Relaxed structures: La2NbO5

In La2NbO5, one Nb atom in 4 was replaced by Fe or Ta. All runs used one cell of 32 atoms, in which the atoms and the lattice relaxed.

La2NbO5 (I4/m), relaxed in HSE06:
{"group": "I4/m", "cell": {"a": 8.964, "c": 6.177}, "sites": [["La", "8h", 0.1115, 0.3253, 0], ["Nb", "4e", 0, 0, 0.2755], ["O", "4d", 0, 0.5, 0.25], ["O", "16i", 0.0932, 0.8103, 0.2269]]}

La2NbO5 (I4/m), relaxed in r2SCAN+rVV10:
{"group": "I4/m", "cell": {"a": 8.964, "c": 6.161}, "sites": [["La", "8h", 0.1126, 0.3256, 0], ["Nb", "4e", 0, 0, 0.2755], ["O", "4d", 0, 0.5, 0.25], ["O", "16i", 0.0936, 0.8092, 0.2266]]}

Fe substituting for Nb in La2NbO5 (I4/m), 1 in 4, spin-polarized, relaxed in HSE06:
{"group": "P4", "cell": {"a": 8.917, "c": 6.088}, "sites": [["Fe", "1a", 0, 0, 0.7542], ["La", "4d", 0.1091, 0.6812, 0.9946], ["La", "4d", 0.1738, 0.3878, 0.4988], ["Nb", "1a", 0, 0, 0.3324], ["Nb", "1b", 0.5, 0.5, 0.2235], ["Nb", "1b", 0.5, 0.5, 0.7733], ["O", "2c", 0, 0.5, 0.2449], ["O", "2c", 0, 0.5, 0.7511], ["O", "4d", 0.0871, 0.1822, 0.7551], ["O", "4d", 0.0879, 0.183, 0.2365], ["O", "4d", 0.3101, 0.5959, 0.7272], ["O", "4d", 0.3109, 0.5977, 0.2689]]}

Fe substituting for Nb in La2NbO5 (I4/m), 1 in 4, spin-polarized, relaxed in PBEsol:
{"group": "P4", "cell": {"a": 8.872, "c": 6.029}, "sites": [["Fe", "1a", 0, 0, 0.7509], ["La", "4d", 0.1092, 0.6821, 0.9958], ["La", "4d", 0.1742, 0.3881, 0.4987], ["Nb", "1a", 0, 0, 0.3323], ["Nb", "1b", 0.5, 0.5, 0.2248], ["Nb", "1b", 0.5, 0.5, 0.7725], ["O", "2c", 0, 0.5, 0.2447], ["O", "2c", 0, 0.5, 0.7514], ["O", "4d", 0.0872, 0.1831, 0.7551], ["O", "4d", 0.089, 0.1856, 0.2354], ["O", "4d", 0.3082, 0.5968, 0.7272], ["O", "4d", 0.3084, 0.5974, 0.2697]]}

Fe substituting for Nb in La2NbO5 (I4/m), 1 in 4, spin-polarized, relaxed in r2SCAN:
{"group": "P4", "cell": {"a": 8.943, "c": 6.095}, "sites": [["Fe", "1a", 0, 0, 0.7507], ["La", "4d", 0.1095, 0.6816, 0.9953], ["La", "4d", 0.1738, 0.3876, 0.4987], ["Nb", "1a", 0, 0, 0.3321], ["Nb", "1b", 0.5, 0.5, 0.2234], ["Nb", "1b", 0.5, 0.5, 0.7737], ["O", "2c", 0, 0.5, 0.2447], ["O", "2c", 0, 0.5, 0.7513], ["O", "4d", 0.087, 0.1821, 0.7552], ["O", "4d", 0.0885, 0.1841, 0.2361], ["O", "4d", 0.3097, 0.5966, 0.7273], ["O", "4d", 0.31, 0.5975, 0.2693]]}

Fe substituting for Nb in La2NbO5 (I4/m), 1 in 4, spin-polarized, relaxed in r2SCAN+rVV10:
{"group": "P4", "cell": {"a": 8.918, "c": 6.07}, "sites": [["Fe", "1a", 0, 0, 0.7518], ["La", "4d", 0.11, 0.6816, 0.9955], ["La", "4d", 0.1737, 0.3873, 0.4987], ["Nb", "1a", 0, 0, 0.3331], ["Nb", "1b", 0.5, 0.5, 0.2237], ["Nb", "1b", 0.5, 0.5, 0.7735], ["O", "2c", 0, 0.5, 0.2447], ["O", "2c", 0, 0.5, 0.7514], ["O", "4d", 0.0872, 0.1824, 0.7547], ["O", "4d", 0.0886, 0.1844, 0.2361], ["O", "4d", 0.3092, 0.5966, 0.7272], ["O", "4d", 0.3095, 0.5976, 0.2692]]}

Ta substituting for Nb in La2NbO5 (I4/m), 1 in 4, relaxed in HSE06:
{"group": "P4", "cell": {"a": 8.968, "c": 6.179}, "sites": [["La", "4d", 0.1117, 0.6743, 0.0004], ["La", "4d", 0.1747, 0.3885, 0.5005], ["Nb", "1a", 0, 0, 0.2757], ["Nb", "1b", 0.5, 0.5, 0.2245], ["Nb", "1b", 0.5, 0.5, 0.7756], ["O", "2c", 0, 0.5, 0.2505], ["O", "2c", 0, 0.5, 0.7506], ["O", "4d", 0.093, 0.1896, 0.2262], ["O", "4d", 0.0938, 0.1902, 0.7721], ["O", "4d", 0.3102, 0.5927, 0.7269], ["O", "4d", 0.3105, 0.5934, 0.2731], ["Ta", "1a", 0, 0, 0.7252]]}

Ta substituting for Nb in La2NbO5 (I4/m), 1 in 4, relaxed in PBEsol:
{"group": "P4", "cell": {"a": 8.923, "c": 6.118}, "sites": [["La", "4d", 0.112, 0.6745, 0.0003], ["La", "4d", 0.1748, 0.3882, 0.5005], ["Nb", "1a", 0, 0, 0.2752], ["Nb", "1b", 0.5, 0.5, 0.2263], ["Nb", "1b", 0.5, 0.5, 0.7749], ["O", "2c", 0, 0.5, 0.2506], ["O", "2c", 0, 0.5, 0.7507], ["O", "4d", 0.0933, 0.1916, 0.2257], ["O", "4d", 0.0942, 0.1921, 0.7725], ["O", "4d", 0.3082, 0.5932, 0.7262], ["O", "4d", 0.3084, 0.594, 0.2733], ["Ta", "1a", 0, 0, 0.727]]}

Ta substituting for Nb in La2NbO5 (I4/m), 1 in 4, relaxed in r2SCAN:
{"group": "P4", "cell": {"a": 8.993, "c": 6.184}, "sites": [["La", "4d", 0.1122, 0.6744, 0.0002], ["La", "4d", 0.1746, 0.3878, 0.5004], ["Nb", "1a", 0, 0, 0.2766], ["Nb", "1b", 0.5, 0.5, 0.2245], ["Nb", "1b", 0.5, 0.5, 0.7757], ["O", "2c", 0, 0.5, 0.2503], ["O", "2c", 0, 0.5, 0.7505], ["O", "4d", 0.0932, 0.1902, 0.2261], ["O", "4d", 0.0938, 0.1904, 0.7723], ["O", "4d", 0.3096, 0.5932, 0.7267], ["O", "4d", 0.3098, 0.5937, 0.2734], ["Ta", "1a", 0, 0, 0.7255]]}

Ta substituting for Nb in La2NbO5 (I4/m), 1 in 4, relaxed in r2SCAN+rVV10:
{"group": "P4", "cell": {"a": 8.967, "c": 6.161}, "sites": [["La", "4d", 0.1127, 0.6742, 0.0003], ["La", "4d", 0.1744, 0.3874, 0.5004], ["Nb", "1a", 0, 0, 0.2767], ["Nb", "1b", 0.5, 0.5, 0.2247], ["Nb", "1b", 0.5, 0.5, 0.7757], ["O", "2c", 0, 0.5, 0.2504], ["O", "2c", 0, 0.5, 0.7506], ["O", "4d", 0.0933, 0.1906, 0.2261], ["O", "4d", 0.094, 0.1908, 0.7723], ["O", "4d", 0.3092, 0.5933, 0.7265], ["O", "4d", 0.3094, 0.5939, 0.2732], ["Ta", "1a", 0, 0, 0.7258]]}
